Relaxed structures: S

Hydrostatic pressure was applied to S. The atoms and the lattice relaxed at each pressure.

S (Cmcm), at 1.5 GPa, relaxed in HSE06+D3 (VASP):
{"group": "Cmcm", "cell": {"a": 9.35, "b": 5.11, "c": 3.796}, "sites": [["S", "8g", 0.0994, 0.1832, 0.75]]}

S (Cmcm), at 1.5 GPa, relaxed in rev-vdW-DF2 (VASP):
{"group": "Cmcm", "cell": {"a": 9.209, "b": 4.963, "c": 3.828}, "sites": [["S", "8g", 0.1027, 0.1959, 0.75]]}

S (Cmcm), at 1.5 GPa, relaxed in r2SCAN+D3(BJ) (VASP):
{"group": "Cmcm", "cell": {"a": 9.249, "b": 4.998, "c": 3.811}, "sites": [["S", "8g", 0.1012, 0.1923, 0.75]]}

S (Cmcm), at 3 GPa, relaxed in HSE06+D3 (VASP):
{"group": "Cmcm", "cell": {"a": 9.12, "b": 4.939, "c": 3.759}, "sites": [["S", "8g", 0.1018, 0.189, 0.75]]}

S (Cmcm), at 3 GPa, relaxed in rev-vdW-DF2 (VASP):
{"group": "Cmcm", "cell": {"a": 9.05, "b": 4.854, "c": 3.787}, "sites": [["S", "8g", 0.1043, 0.1999, 0.75]]}

S (Cmcm), at 3 GPa, relaxed in r2SCAN+D3(BJ) (VASP):
{"group": "Cmcm", "cell": {"a": 9.09, "b": 4.886, "c": 3.772}, "sites": [["S", "8g", 0.1028, 0.1963, 0.75]]}

S (Cmcm), at 4.5 GPa, relaxed in HSE06+D3 (VASP):
{"group": "Cmcm", "cell": {"a": 8.964, "b": 4.829, "c": 3.726}, "sites": [["S", "8g", 0.1034, 0.1928, 0.75]]}

S (Cmcm), at 4.5 GPa, relaxed in rev-vdW-DF2 (VASP):
{"group": "Cmcm", "cell": {"a": 8.932, "b": 4.777, "c": 3.749}, "sites": [["S", "8g", 0.1055, 0.2027, 0.75]]}

S (Cmcm), at 4.5 GPa, relaxed in r2SCAN+D3(BJ) (VASP):
{"group": "Cmcm", "cell": {"a": 8.971, "b": 4.807, "c": 3.737}, "sites": [["S", "8g", 0.104, 0.199, 0.75]]}

S (Cmcm), at 6 GPa, relaxed in HSE06+D3 (VASP):
{"group": "Cmcm", "cell": {"a": 8.847, "b": 4.747, "c": 3.697}, "sites": [["S", "8g", 0.1046, 0.1957, 0.75]]}

S (Cmcm), at 6 GPa, relaxed in rev-vdW-DF2 (VASP):
{"group": "Cmcm", "cell": {"a": 8.836, "b": 4.717, "c": 3.716}, "sites": [["S", "8g", 0.1066, 0.2049, 0.75]]}

S (Cmcm), at 6 GPa, relaxed in r2SCAN+D3(BJ) (VASP):
{"group": "Cmcm", "cell": {"a": 8.875, "b": 4.744, "c": 3.706}, "sites": [["S", "8g", 0.105, 0.2012, 0.75]]}
